Computed properties of Ta2FeNiS2 (Pm)

This crystal was derived from Nb2FeNiS2 (Pm; itself made from CoSbS by substitution) by replacing Nb by Ta.

We optimised the atoms and lattice with plane-wave PBE in VASP, keeping the symmetry.

Computing times, on virtual CPUs of a shared server
Method | k-points | One run
PBE (VASP) | 8×11×8 | not given
r2SCAN (Quantum ESPRESSO) | 8×11×8 | 6.9 min on 16 CPUs
One run is the wall time to compute the 6-atom cell from scratch, at fixed geometry with those k-points, plus any analysis of its bands, orbitals and charges, which differs between methods.

The properties listed below are for a state with no moment on Fe or Ni. The formation energy's elemental references include the S8 molecule.

Method | Band gap (eV) | Formation energy (eV/atom) | Volume per atom (Å³)
PBE | 0.07 | −0.365 | 14.92

The machine-learned potential PET-OMat-S has no result, as it relaxes the crystal to another structure.

The crystal is monoclinic, Pm (No. 6), with a = 4.962 Å, b = 3.537 Å, c = 5.103 Å, β = 91.4°. Its sites are S 1b (0.401, 1/2, 0.149), 1a (0.603, 0, 0.653); Fe 1b (0.781, 1/2, 0.423); Ni 1a (0.238, 0, 0.923); Ta 1a (0.108, 0, 0.426), 1b (0.869, 1/2, 0.940).